Relaxed structures: LiO

Hydrostatic pressure was applied to LiO. The atoms and the lattice relaxed at each pressure.

LiO (P42/mnm), relaxed in LDA (Quantum ESPRESSO):
{"group": "P4_2/mnm", "cell": {"a": 4.626, "c": 3.4}, "sites": [["Li", "4f", 0.2346, 0.2346, 0], ["O", "4g", 0.1143, 0.1143, 0.5]]}

LiO (P42/mnm), relaxed in TM (VASP):
{"group": "P4_2/mnm", "cell": {"a": 4.708, "c": 3.458}, "sites": [["Li", "4f", 0.2376, 0.2376, 0], ["O", "4g", 0.1156, 0.1156, 0.5]]}

LiO (P42/mnm), at 5 GPa, relaxed in HSE06 (VASP):
{"group": "P4_2/mnm", "cell": {"a": 4.543, "c": 3.447}, "sites": [["Li", "4f", 0.2292, 0.2292, 0], ["O", "4g", 0.1157, 0.1157, 0.5]]}

LiO (P42/mnm), at 5 GPa, relaxed in PBEsol (VASP):
{"group": "P4_2/mnm", "cell": {"a": 4.468, "c": 3.508}, "sites": [["Li", "4f", 0.2255, 0.2255, 0], ["O", "4g", 0.1194, 0.1194, 0.5]]}

LiO (P42/mnm), at 5 GPa, relaxed in r2SCAN (VASP):
{"group": "P4_2/mnm", "cell": {"a": 4.457, "c": 3.502}, "sites": [["Li", "4f", 0.2264, 0.2264, 0], ["O", "4g", 0.1205, 0.1205, 0.5]]}

LiO (P42/mnm), at 5 GPa, relaxed in LDA (Quantum ESPRESSO):
{"group": "P4_2/mnm", "cell": {"a": 4.371, "c": 3.464}, "sites": [["Li", "4f", 0.2251, 0.2251, 0], ["O", "4g", 0.121, 0.121, 0.5]]}

LiO (P42/mnm), at 10 GPa, relaxed in HSE06 (VASP):
{"group": "P4_2/mnm", "cell": {"a": 4.33, "c": 3.5}, "sites": [["Li", "4f", 0.2212, 0.2212, 0], ["O", "4g", 0.1213, 0.1213, 0.5]]}

LiO (P42/mnm), at 10 GPa, relaxed in PBEsol (VASP):
{"group": "P4_2/mnm", "cell": {"a": 4.24, "c": 3.567}, "sites": [["Li", "4f", 0.2159, 0.2159, 0], ["O", "4g", 0.1259, 0.1259, 0.5]]}

LiO (P42/mnm), at 10 GPa, relaxed in r2SCAN (VASP):
{"group": "P4_2/mnm", "cell": {"a": 4.231, "c": 3.568}, "sites": [["Li", "4f", 0.2169, 0.2169, 0], ["O", "4g", 0.127, 0.127, 0.5]]}

LiO (P42/mnm), at 10 GPa, relaxed in LDA (Quantum ESPRESSO):
{"group": "P4_2/mnm", "cell": {"a": 4.157, "c": 3.524}, "sites": [["Li", "4f", 0.2157, 0.2157, 0], ["O", "4g", 0.1273, 0.1273, 0.5]]}

LiO (P42/mnm), at 20 GPa, relaxed in HSE06 (VASP):
{"group": "P4_2/mnm", "cell": {"a": 4.015, "c": 3.571}, "sites": [["Li", "4f", 0.2072, 0.2072, 0], ["O", "4g", 0.1307, 0.1307, 0.5]]}

LiO (P42/mnm), at 20 GPa, relaxed in PBEsol (VASP):
{"group": "P4_2/mnm", "cell": {"a": 3.969, "c": 3.605}, "sites": [["Li", "4f", 0.2045, 0.2045, 0], ["O", "4g", 0.1343, 0.1343, 0.5]]}

LiO (P42/mnm), at 20 GPa, relaxed in r2SCAN (VASP):
{"group": "P4_2/mnm", "cell": {"a": 3.966, "c": 3.614}, "sites": [["Li", "4f", 0.2043, 0.2043, 0], ["O", "4g", 0.1352, 0.1352, 0.5]]}

LiO (P42/mnm), at 20 GPa, relaxed in LDA (Quantum ESPRESSO):
{"group": "P4_2/mnm", "cell": {"a": 3.907, "c": 3.561}, "sites": [["Li", "4f", 0.2047, 0.2047, 0], ["O", "4g", 0.1353, 0.1353, 0.5]]}

LiO (P42/mnm), at 20 GPa, relaxed in TM (VASP):
{"group": "P4_2/mnm", "cell": {"a": 3.915, "c": 3.645}, "sites": [["Li", "4f", 0.1997, 0.1997, 0], ["O", "4g", 0.1387, 0.1387, 0.5]]}
